Relaxed structures: In4AlN3P2

The amount of C in In4AlN3P2 was varied, by putting it in place of one N atom (next to 4 In) in cells of 30 and 20 atoms. In each cell the atoms and the lattice relaxed.

C substituting for N (next to 4 In) in In4AlN3P2 (R3m), 11.1% C, relaxed in r2SCAN:
30
Lattice="-0.0003 -6.3394 0.0002 -5.49 -3.17 -0.0002 1.8289 -1.0559 -15.6449" pbc="T T T"
Al -1.828 -7.397 -15.36
Al -3.664 -4.227 -15.36
Al -0.001 -4.223 -15.36
N -1.845 -7.388 -13.524
N -3.647 -4.217 -13.524
N -0.002 -4.242 -13.524
In -3.661 -8.452 -12.807
In -1.831 -5.283 -12.807
In -0.001 -2.113 -12.795
N -3.661 -8.452 -10.639
N -1.831 -5.283 -10.639
C -0.001 -2.112 -10.623
In -3.67 -6.334 -10.023
In -0.001 -6.348 -10.023
In -1.823 -3.165 -10.023
P -3.649 -6.346 -7.386
P 0.005 -6.317 -7.386
P -1.847 -3.185 -7.386
In -1.819 -7.403 -6.155
In -3.672 -4.233 -6.137
In -0.001 -4.213 -6.136
P -1.827 -7.398 -3.65
P -3.664 -4.229 -3.632
P 0 -4.222 -3.632
In -3.654 -8.449 -2.394
In -1.83 -5.29 -2.394
In -0.006 -2.11 -2.385
N -3.653 -8.448 -0.237
N -1.83 -5.292 -0.237
N -0.008 -2.109 -0.231

C substituting for N (next to 4 In) in In4AlN3P2 (R3m), 11.1% C, relaxed in PBEsol:
30
Lattice="-0.0013 -6.307 0.0002 -5.4613 -3.1547 -0.0002 1.8192 -1.0503 -15.6182" pbc="T T T"
Al -1.826 -7.356 -15.34
Al -3.64 -4.202 -15.34
Al -0.003 -4.207 -15.34
N -1.835 -7.351 -13.496
N -3.63 -4.197 -13.496
N -0.003 -4.219 -13.495
In -3.643 -8.409 -12.784
In -1.823 -5.256 -12.784
In -0.001 -2.102 -12.774
N -3.643 -8.409 -10.619
N -1.822 -5.256 -10.619
C -0.002 -2.102 -10.605
In -3.652 -6.302 -10.009
In -0.002 -6.317 -10.009
In -1.813 -3.149 -10.009
P -3.628 -6.316 -7.385
P 0.003 -6.284 -7.385
P -1.838 -3.169 -7.386
In -1.808 -7.366 -6.139
In -3.653 -4.213 -6.124
In 0 -4.191 -6.124
P -1.818 -7.361 -3.645
P -3.646 -4.208 -3.632
P -0.001 -4.2 -3.631
In -3.637 -8.408 -2.381
In -1.821 -5.262 -2.381
In -0.005 -2.1 -2.37
N -3.639 -8.409 -0.23
N -1.821 -5.26 -0.23
N -0.003 -2.101 -0.223

C substituting for N (next to 4 In) in In4AlN3P2 (R3m), 16.7% C, relaxed in r2SCAN:
20
Lattice="-1.8317 -3.1725 0 1.8317 -3.1725 0 -1.8317 -1.0575 31.3307" pbc="T T T"
Al -1.832 -3.173 0.21
N -1.832 -3.173 2.033
In 0 -4.23 2.797
C 0 -4.23 5.007
In 0 -2.115 5.622
P 0 -2.115 8.33
In -1.832 -3.173 9.587
P -1.832 -3.173 12.111
In 0 -4.23 13.342
N 0 -4.23 15.519
Al -1.832 -5.288 16.004
N -1.832 -5.288 17.859
In -1.832 -3.173 18.523
N -1.832 -3.173 20.688
In 0 -4.23 21.352
P 0 -4.23 23.901
In -1.832 -5.288 25.125
P -1.832 -5.288 27.607
In -1.832 -3.173 28.858
N -1.832 -3.173 30.998

C substituting for N (next to 4 In) in In4AlN3P2 (R3m), 16.7% C, relaxed in PBEsol:
20
Lattice="-1.8211 -3.1542 0 1.8211 -3.1542 0 -1.8211 -1.0514 31.3113" pbc="T T T"
Al -1.821 -3.154 0.211
N -1.821 -3.154 2.042
In 0 -4.206 2.802
C 0 -4.206 5.005
In 0 -2.103 5.602
P 0 -2.103 8.299
In -1.821 -3.154 9.577
P -1.821 -3.154 12.093
In 0 -4.206 13.345
N 0 -4.206 15.513
Al -1.821 -5.257 15.987
N -1.821 -5.257 17.849
In -1.821 -3.154 18.511
N -1.821 -3.154 20.676
In 0 -4.206 21.333
P 0 -4.206 23.881
In -1.821 -5.257 25.119
P -1.821 -5.257 27.592
In -1.821 -3.154 28.857
N -1.821 -3.154 30.991
